Sn2Mg2SeTe3 (P3m1)

Sn2Mg2SeTe3 was built from Sn2Hg2SeTe3 (P3m1; itself made from Ga2SeS by substitution) by replacing Hg by Mg.

Structure relaxed by rev-vdW-DF2 in the program VASP. Also run on that structure: the hybrid HSE06 (VASP) and MVS (VASP). Relaxed separately: r2SCAN+rVV10 (VASP).

Computing times, on virtual CPUs of a shared Intel Xeon server
Method | k-points | One run
rev-vdW-DF2 (VASP) | 6×6×2 | 2.5 min on 1 CPU
MVS (VASP) | 6×6×2 | 6.7 min on 1 CPU
r2SCAN+rVV10 (VASP) | 6×6×2 | 2.9 min on 6 CPUs
HSE06 (VASP) | 4×4×1 | 6.5 min on 2 CPUs
One run is the wall time to compute the 8-atom cell from scratch, at fixed geometry with those k-points, plus any analysis of its bands, orbitals and charges, which differs between methods.

A machine-learned potential finds that this structure, once disturbed, distorts and gains at least 121 meV per atom. Spin-orbit coupling is left out of the properties listed below, though the crystal holds Te. MVS is the meta-GGA “made very simple”, a forerunner of SCAN.

The crystal is trigonal (P3m1). Its primitive cell in fractional coordinates:
a, b, c = 4.3, 4.3, 18.139 Å; α, β, γ = 90°, 90°, 120°
Se 0 0 0.3523
Sn 0 0 0.6422
Sn 0 0 0.8498
Te 0.6667 0.3333 0.9397
Te 0 0 0.1118
Te 0.6667 0.3333 0.5516
Mg 0.6667 0.3333 0.3856
Mg 0.6667 0.3333 0.1671

Sn has 3 Te at 2.97 to 2.98 Å.

Property | Method and value
Band gap (eV) | rev-vdW-DF2 gives 0.19, HSE06 gives 0.51, MVS gives 0.33, r2SCAN+rVV10 gives 0.39
Formation energy (eV/atom) | rev-vdW-DF2 gives −0.436, r2SCAN+rVV10 gives −0.496
Volume per atom (Å³) | rev-vdW-DF2 gives 36.30, r2SCAN+rVV10 gives 36.67
Harmonic-mean electron mass (m_e) | r2SCAN+rVV10 gives 0.452
Harmonic-mean hole mass (m_e) | r2SCAN+rVV10 gives 0.60